Relaxed structures: Ga4NAs3

In Ga4NAs3, a fraction x of the Ga atoms was replaced by Al. Every composition used one cell of 8 atoms with 4 of these sites, and the atoms and the lattice relaxed.

AlGa3NAs3 (Cm), relaxed in PBE (VASP):
{"group": "Cm", "cell": {"a": 7.703, "b": 7.711, "c": 6.591, "beta": 125.61}, "sites": [["Al", "2a", 0.0993, 0.5, 0.785], ["As", "2a", 0.497, 0.5, 0.9951], ["As", "4b", 0.0006, 0.2537, 0.5018], ["Ga", "2a", 0.1747, 0, 0.7714], ["Ga", "4b", 0.1127, 0.2871, 0.2242], ["N", "2a", 0.0024, 0.5, 0.9963]]}

Al2Ga2NAs3 (C2), relaxed in PBE (VASP):
{"group": "C2", "cell": {"a": 11.98, "b": 5.428, "c": 5.437, "beta": 116.8}, "sites": [["Al", "4c", 0.1076, 0.2923, 0.4004], ["As", "2a", 0, 0.0011, 0], ["As", "4c", 0.2498, 0.0008, 0.742], ["Ga", "4c", 0.1145, 0.7114, 0.8276], ["N", "2b", 0, 0.49, 0.5]]}

Al3GaNAs3 (Cm), relaxed in PBE (VASP):
{"group": "Cm", "cell": {"a": 7.672, "b": 7.661, "c": 6.551, "beta": 125.7}, "sites": [["Al", "2a", 0.3991, 0, 0.215], ["Al", "4b", 0.39, 0.2066, 0.7811], ["As", "2a", 0.4978, 0.5, 0.9945], ["As", "4b", 0.0016, 0.2542, 0.5021], ["Ga", "2a", 0.3289, 0.5, 0.2298], ["N", "2a", 0.4911, 0, 0.9943]]}

Al4NAs3 (I-42m), relaxed in PBE (VASP):
{"group": "I-42m", "cell": {"a": 5.406, "c": 10.595}, "sites": [["Al", "8i", 0.2077, 0.2077, 0.6096], ["As", "2a", 0, 0, 0], ["As", "4d", 0, 0.5, 0.25], ["N", "2b", 0, 0, 0.5]]}
